Relaxed structures: Cs2Pb2Cl3Br3

A uniaxial stress strained Cs2Pb2Cl3Br3 along [010]. Positive strain is tensile. The atoms and the rest of the lattice relaxed, so that the only stress is the imposed one.

Cs2Pb2Cl3Br3 (Pmmm), +0.8% uniaxial strain along [010], relaxed in PBEsol (GPAW):
{"group": "Pmmm", "cell": {"a": 5.584, "b": 5.942, "c": 11.498}, "sites": [["Br", "1h", 0.5, 0.5, 0.5], ["Br", "2s", 0.5, 0, 0.2463], ["Cl", "1f", 0.5, 0.5, 0], ["Cl", "2r", 0, 0.5, 0.2366], ["Cs", "1a", 0, 0, 0], ["Cs", "1c", 0, 0, 0.5], ["Pb", "2t", 0.5, 0.5, 0.2425]]}

Cs2Pb2Cl3Br3 (Pmmm), +1.6% uniaxial strain along [010], relaxed in PBEsol (GPAW):
{"group": "Pmmm", "cell": {"a": 5.579, "b": 5.989, "c": 11.489}, "sites": [["Br", "1h", 0.5, 0.5, 0.5], ["Br", "2s", 0.5, 0, 0.2461], ["Cl", "1f", 0.5, 0.5, 0], ["Cl", "2r", 0, 0.5, 0.2366], ["Cs", "1a", 0, 0, 0], ["Cs", "1c", 0, 0, 0.5], ["Pb", "2t", 0.5, 0.5, 0.2425]]}

Cs2Pb2Cl3Br3 (Pmmm), +2.4% uniaxial strain along [010], relaxed in PBEsol (GPAW):
{"group": "Pmmm", "cell": {"a": 5.575, "b": 6.036, "c": 11.48}, "sites": [["Br", "1h", 0.5, 0.5, 0.5], ["Br", "2s", 0.5, 0, 0.246], ["Cl", "1f", 0.5, 0.5, 0], ["Cl", "2r", 0, 0.5, 0.2366], ["Cs", "1a", 0, 0, 0], ["Cs", "1c", 0, 0, 0.5], ["Pb", "2t", 0.5, 0.5, 0.2425]]}

Cs2Pb2Cl3Br3 (Pmmm), +2.4% uniaxial strain along [010], other dimensions held, relaxed in PBEsol (GPAW):
{"group": "Pmmm", "cell": {"a": 5.589, "b": 6.036, "c": 11.508}, "sites": [["Br", "1h", 0.5, 0.5, 0.5], ["Br", "2s", 0.5, 0, 0.246], ["Cl", "1f", 0.5, 0.5, 0], ["Cl", "2r", 0, 0.5, 0.2365], ["Cs", "1a", 0, 0, 0], ["Cs", "1c", 0, 0, 0.5], ["Pb", "2t", 0.5, 0.5, 0.2424]]}
